Relaxed structures: Nb3Sn

One point defect at a time was put into Nb3Sn: Nb vacancy; Sn-on-Nb antisite; Sn vacancy. The perfect cell has 32 atoms. Its lattice was held, and the atoms relaxed.

A neutral Nb vacancy in Nb3Sn (Pm-3n), 32-atom cell, relaxed in PBEsol (VASP):
{"group": "I-4m2", "cell": {"a": 10.511, "c": 10.511}, "sites": [["Nb", "2b", 0, 0, 0.5], ["Nb", "2c", 0, 0.5, 0.25], ["Nb", "2d", 0, 0.5, 0.75], ["Nb", "4e", 0, 0, 0.2486], ["Nb", "4f", 0, 0.5, 0.5031], ["Nb", "16j", 0.1257, 0.2509, 0.6253], ["Nb", "16j", 0.126, 0.2539, 0.129], ["Sn", "8i", 0, 0.2464, 0.8776], ["Sn", "8i", 0, 0.2492, 0.3763]]}

A neutral Sn-on-Nb antisite in Nb3Sn (Pm-3n), 32-atom cell, relaxed in PBEsol (VASP):
{"group": "I-4m2", "cell": {"a": 10.511, "c": 10.511}, "sites": [["Nb", "2b", 0, 0, 0.5], ["Nb", "2c", 0, 0.5, 0.25], ["Nb", "2d", 0, 0.5, 0.75], ["Nb", "4e", 0, 0, 0.2599], ["Nb", "4f", 0, 0.5, 0.0006], ["Nb", "16j", 0.1254, 0.2509, 0.1263], ["Nb", "16j", 0.1259, 0.2495, 0.6252], ["Sn", "2a", 0, 0, 0], ["Sn", "8i", 0, 0.2517, 0.3758], ["Sn", "8i", 0, 0.2581, 0.8704]]}

A neutral Sn vacancy in Nb3Sn (Pm-3n), 32-atom cell, relaxed in PBEsol (VASP):
{"group": "Im-3", "cell": {"a": 10.511}, "sites": [["Nb", "24g", 0, 0.124, 0.2461], ["Nb", "24g", 0, 0.3733, 0.2507], ["Sn", "6b", 0, 0, 0.5], ["Sn", "8c", 0.25, 0.25, 0.25]]}
